Orthorhombic WMoRu3Ag3 from first principles

This crystal was modelled from WMoRu3Ir3 (Amm2; itself made from MoRu3 by substitution) by replacing Ir by Ag.

The geometry is from r2SCAN (our DFT code, 500 eV cutoff) under symmetry constraints. Values from the hybrid HSE06 (our DFT code) and PBEsol (our DFT code) follow a separate relaxation.

Computing times, on virtual CPUs of a shared AMD EPYC server
Method | k-points | One run
r2SCAN (our DFT code) | 8×8×8 | 2.3 min on 1 CPU
PBEsol (our DFT code) | 8×8×8 | 76 s on 1 CPU
TM (VASP) | 8×8×8 | not given
r2SCAN+SOC (our DFT code) | 8×8×8 | 2.5 min on 2 CPUs
HSE06 (our DFT code) | 7×7×7 | 51 s on 8 CPUs
HISS (our DFT code) | 7×7×7 | 58 s on 8 CPUs
One run is the wall time to compute the 8-atom cell from scratch, at fixed geometry with those k-points, plus any analysis of its bands, orbitals and charges, which differs between methods.

The resistivity is only the part that phonons cause in a perfect, ordered crystal, by the Boltzmann equation with harmonic phonons and no thermal expansion. In tests, half of 74 compounds measured 1.1 to 2 times r2SCAN's value, or 1.2 to 2.1 times PBEsol's, in part from their defects. A quarter measured more, carbides often several times as much, and a few about a third less than was computed. Spin-orbit coupling is left out, and can matter with W: in tests with Ta, W, Re, Ir and Pt, leaving it out put the resistivity 4 to 36% low. The mean over directions is the inverse of the mean conductivity, and is near a polycrystal's value. HSE06 tends to make a metal's bands too wide and its moments too large, so a GGA is often nearer to measurement.

Property | r2SCAN | HSE06 | PBEsol
Formation energy (eV/atom) | 0.444 | 0.478 | 0.394
Volume per atom (Å³) | 15.40 | 15.43 | 15.00
Resistivity from phonons at 300 K (mean over directions), in μΩ cm | 65.7 | n/a | 47.7
Bulk modulus (GPa) | n/a | n/a | 204

It has no band gap in r2SCAN. It has none in HSE06 or HISS either.

At 0 K, r2SCAN finds no imaginary vibration in a supercell of 96 atoms. In r2SCAN it is unstable against its elements.

The crystal is orthorhombic (Amm2). Its primitive cell in extended XYZ format, in Å:
8
Lattice="4.467 0 0 0 2.7915 4.9414 0 -2.7915 4.9414" pbc="T T T"
Mo 2.234 0 2.943
Ru 2.234 1.357 5.885
Ru 2.234 -1.357 5.885
Ru 0 0 1.672
W 0 0 6.542
Ag 2.234 0 8.342
Ag 0 -1.381 4.131
Ag 0 1.381 4.131